Relaxed structures: ScInN2

A uniaxial stress strained ScInN2 along [110]. Positive strain is tensile. Indices refer to the conventional cell of the ordered crystal (P4/mmm). On the cubic axes of the simpler crystal in which Sc and In aren't told apart, [110] is of the type <100>. The atoms and the rest of the lattice relaxed, so that the only stress is the imposed one.

ScInN2 (P4/mmm), -1% uniaxial strain along [110], relaxed in PBEsol (Quantum ESPRESSO):
{"group": "Cmmm", "cell": {"a": 4.506, "b": 4.564, "c": 4.617}, "sites": [["In", "2c", 0, 0.5, 0.5], ["N", "2b", 0, 0.5, 0], ["N", "2d", 0, 0, 0.5], ["Sc", "2a", 0, 0, 0]]}

ScInN2 (P4/mmm), -2% uniaxial strain along [110], relaxed in PBEsol (Quantum ESPRESSO):
{"group": "Cmmm", "cell": {"a": 4.461, "b": 4.577, "c": 4.632}, "sites": [["In", "2c", 0, 0.5, 0.5], ["N", "2b", 0, 0.5, 0], ["N", "2d", 0, 0, 0.5], ["Sc", "2a", 0, 0, 0]]}

ScInN2 (P4/mmm), -3% uniaxial strain along [110], relaxed in PBEsol (Quantum ESPRESSO):
{"group": "Cmmm", "cell": {"a": 4.415, "b": 4.59, "c": 4.648}, "sites": [["In", "2c", 0, 0.5, 0.5], ["N", "2b", 0, 0.5, 0], ["N", "2d", 0, 0, 0.5], ["Sc", "2a", 0, 0, 0]]}

ScInN2 (P4/mmm), -3% uniaxial strain along [110], other dimensions held, relaxed in PBEsol (Quantum ESPRESSO):
{"group": "Cmmm", "cell": {"a": 4.415, "b": 4.552, "c": 4.603}, "sites": [["In", "2c", 0, 0.5, 0.5], ["N", "2b", 0, 0.5, 0], ["N", "2d", 0, 0, 0.5], ["Sc", "2a", 0, 0, 0]]}
